Relaxed structures: HfNiSi2

In HfNiSi2, every Hf atom was replaced by Ti, Zr or Ta. Each began in the structure of HfNiSi2, and the atoms and the lattice relaxed within its symmetry.

HfNiSi2 (Pmn21), relaxed in PBE (GPAW):
{"group": "Pmn2_1", "cell": {"a": 3.872, "b": 5.703, "c": 5.179}, "sites": [["Hf", "2a", 0, 0.4104, 0.6338], ["Ni", "2a", 0, 0.8976, 0.8635], ["Si", "2a", 0, 0.2535, 0.1422], ["Si", "2a", 0, 0.8608, 0.3606]]}

ZrNiSi2 (Pmn21), relaxed in PBE (GPAW):
{"group": "Pmn2_1", "cell": {"a": 3.881, "b": 5.714, "c": 5.226}, "sites": [["Ni", "2a", 0, 0.9001, 0.8596], ["Si", "2a", 0, 0.2531, 0.1425], ["Si", "2a", 0, 0.8624, 0.3631], ["Zr", "2a", 0, 0.4069, 0.6348]]}

TaNiSi2 (Pmn21), held on the lattice of HfNiSi2, relaxed in PBE (GPAW) (doubtful: a control may not isolate what it is meant to, or may not be quite as described):
{"group": "Pmn2_1", "cell": {"a": 3.872, "b": 5.703, "c": 5.179}, "sites": [["Ni", "2a", 0, 0.8624, 0.8229], ["Si", "2a", 0, 0.3141, 0.1503], ["Si", "2a", 0, 0.8998, 0.3727], ["Ta", "2a", 0, 0.3623, 0.6541]]}
